Relaxed structures: Ba2YTaF12

A uniaxial stress strained Ba2YTaF12 along [010]. Positive strain is tensile. Indices refer to the conventional cell of the ordered crystal (C222). The atoms and the rest of the lattice relaxed, so that the only stress is the imposed one.

Ba2YTaF12 (C222), -2% uniaxial strain along [010], relaxed in PBEsol (VASP):
{"group": "C222", "cell": {"a": 7.72, "b": 11.158, "c": 5.678}, "sites": [["Ba", "4k", 0.25, 0.25, 0.5496], ["F", "8l", 0.042, 0.3619, 0.2621], ["F", "8l", 0.0663, 0.1128, 0.2478], ["F", "8l", 0.2237, 0.078, 0.8674], ["Ta", "2a", 0, 0, 0], ["Y", "2b", 0, 0.5, 0]]}

Ba2YTaF12 (C222), -1% uniaxial strain along [010], relaxed in PBEsol (VASP):
{"group": "C222", "cell": {"a": 7.716, "b": 11.272, "c": 5.63}, "sites": [["Ba", "4k", 0.25, 0.25, 0.5511], ["F", "8l", 0.0427, 0.3615, 0.2609], ["F", "8l", 0.0662, 0.1134, 0.2466], ["F", "8l", 0.2241, 0.0756, 0.8627], ["Ta", "2a", 0, 0, 0], ["Y", "2b", 0, 0.5, 0]]}

Ba2YTaF12 (C222), +1% uniaxial strain along [010], relaxed in PBEsol (VASP):
{"group": "C222", "cell": {"a": 7.701, "b": 11.5, "c": 5.534}, "sites": [["Ba", "4k", 0.25, 0.25, 0.5549], ["F", "8l", 0.0441, 0.3608, 0.2586], ["F", "8l", 0.0662, 0.1146, 0.2443], ["F", "8l", 0.2247, 0.071, 0.8534], ["Ta", "2a", 0, 0, 0], ["Y", "2b", 0, 0.5, 0]]}

Ba2YTaF12 (C222), +2% uniaxial strain along [010], relaxed in PBEsol (VASP):
{"group": "C222", "cell": {"a": 7.69, "b": 11.614, "c": 5.483}, "sites": [["Ba", "4k", 0.25, 0.25, 0.5573], ["F", "8l", 0.0449, 0.3605, 0.2574], ["F", "8l", 0.0663, 0.1153, 0.2429], ["F", "8l", 0.225, 0.0686, 0.8483], ["Ta", "2a", 0, 0, 0], ["Y", "2b", 0, 0.5, 0]]}

Ba2YTaF12 (C222), +2% uniaxial strain along [010], other dimensions held, relaxed in PBEsol (VASP):
{"group": "C222", "cell": {"a": 7.71, "b": 11.614, "c": 5.583}, "sites": [["Ba", "4k", 0.25, 0.25, 0.5537], ["F", "8l", 0.0433, 0.3615, 0.2582], ["F", "8l", 0.0665, 0.1135, 0.2429], ["F", "8l", 0.2244, 0.0711, 0.855], ["Ta", "2a", 0, 0, 0], ["Y", "2b", 0, 0.5, 0]]}
